Relaxed structures: AlN

In AlN, one N atom in 24 was replaced by C, O or S. All runs used one cell of 48 atoms, in which the atoms and the lattice relaxed.

C substituting for N in AlN (P63mc), 1 in 24, spin-polarized, relaxed in PBE:
{"group": "R3", "cell": {"a": 10.894, "c": 15.023}, "sites": [["Al", "3a", 0, 0, 0.2954], ["Al", "3a", 0, 0, 0.6261], ["Al", "3a", 0, 0, 0.962], ["Al", "9b", 0, 0.6675, 0.1263], ["Al", "9b", 0.0003, 0.5004, 0.6258], ["Al", "9b", 0.0009, 0.5007, 0.2929], ["Al", "9b", 0.0016, 0.1667, 0.4598], ["Al", "9b", 0.1606, 0.4938, 0.7935], ["Al", "9b", 0.1659, 0.0015, 0.7934], ["Al", "9b", 0.167, 0.8325, 0.2926], ["C", "3a", 0, 0, 0.1595], ["N", "3a", 0, 0, 0.4983], ["N", "3a", 0, 0, 0.8336], ["N", "9b", 0.0002, 0.5008, 0.1653], ["N", "9b", 0.0002, 0.6668, 0.9987], ["N", "9b", 0.0005, 0.1673, 0.3316], ["N", "9b", 0.0041, 0.5018, 0.4988], ["N", "9b", 0.1653, 0.4983, 0.6651], ["N", "9b", 0.1662, 0.0001, 0.6657], ["N", "9b", 0.1684, 0.3376, 0.1654]]}

O substituting for N in AlN (P63mc), 1 in 24, spin-polarized, relaxed in PBE:
{"group": "R3", "cell": {"a": 10.866, "c": 15.122}, "sites": [["Al", "3a", 0, 0, 0.2984], ["Al", "3a", 0, 0, 0.6261], ["Al", "3a", 0, 0, 0.9592], ["Al", "9b", 0.0001, 0.667, 0.1254], ["Al", "9b", 0.0004, 0.5002, 0.2922], ["Al", "9b", 0.0005, 0.1671, 0.46], ["Al", "9b", 0.1623, 0.4956, 0.7913], ["Al", "9b", 0.1664, 0.8329, 0.959], ["Al", "9b", 0.1665, 0.0005, 0.7925], ["Al", "9b", 0.1667, 0.3335, 0.2928], ["N", "3a", 0, 0, 0.4988], ["N", "3a", 0, 0, 0.8325], ["N", "9b", 0, 0.6667, 0.332], ["N", "9b", 0.0001, 0.1668, 0.6655], ["N", "9b", 0.0001, 0.1668, 0.999], ["N", "9b", 0.0005, 0.5003, 0.8325], ["N", "9b", 0.1661, 0.8326, 0.4988], ["N", "9b", 0.1664, 0.4996, 0.9992], ["N", "9b", 0.1667, 0.8331, 0.8322], ["O", "3a", 0, 0, 0.1679]]}

S substituting for N in AlN (P63mc), 1 in 24, relaxed in PBE:
{"group": "R3", "cell": {"a": 10.94, "c": 15.277}, "sites": [["Al", "3a", 0, 0, 0.1492], ["Al", "3a", 0, 0, 0.4586], ["Al", "3a", 0, 0, 0.7924], ["Al", "9b", 0.0001, 0.1937, 0.9512], ["Al", "9b", 0.0005, 0.666, 0.6255], ["Al", "9b", 0.0015, 0.5025, 0.1246], ["Al", "9b", 0.0028, 0.169, 0.2954], ["Al", "9b", 0.1655, 0.0027, 0.6253], ["Al", "9b", 0.1666, 0.8332, 0.1271], ["Al", "9b", 0.1671, 0.8321, 0.7909], ["N", "3a", 0, 0, 0.3307], ["N", "3a", 0, 0, 0.6659], ["N", "9b", 0, 0.1696, 0.1696], ["N", "9b", 0.0002, 0.1661, 0.4985], ["N", "9b", 0.0012, 0.6675, 0.8325], ["N", "9b", 0.0049, 0.5024, 0.3315], ["N", "9b", 0.1643, 0.4975, 0.4957], ["N", "9b", 0.1652, 0.8309, 0.3325], ["N", "9b", 0.1684, 0.3373, 0.0006], ["S", "3a", 0, 0, 0.0003]]}

S substituting for N in AlN (P63mc), 1 in 24, relaxed in r2SCAN:
{"group": "R3", "cell": {"a": 10.855, "c": 15.158}, "sites": [["Al", "3a", 0, 0, 0.1491], ["Al", "3a", 0, 0, 0.4586], ["Al", "3a", 0, 0, 0.7923], ["Al", "9b", 0.0001, 0.5001, 0.7937], ["Al", "9b", 0.0002, 0.1935, 0.9512], ["Al", "9b", 0.0006, 0.6661, 0.6255], ["Al", "9b", 0.0013, 0.5024, 0.1246], ["Al", "9b", 0.0028, 0.1691, 0.2954], ["Al", "9b", 0.1655, 0.0027, 0.6253], ["Al", "9b", 0.1672, 0.8321, 0.7908], ["N", "3a", 0, 0, 0.3307], ["N", "3a", 0, 0, 0.6658], ["N", "9b", 0.0001, 0.1696, 0.1697], ["N", "9b", 0.0003, 0.1661, 0.4984], ["N", "9b", 0.0012, 0.6675, 0.8326], ["N", "9b", 0.0048, 0.5022, 0.3315], ["N", "9b", 0.1643, 0.4975, 0.4957], ["N", "9b", 0.1651, 0.8308, 0.3325], ["N", "9b", 0.1684, 0.3373, 0.0006], ["S", "3a", 0, 0, 0.0005]]}
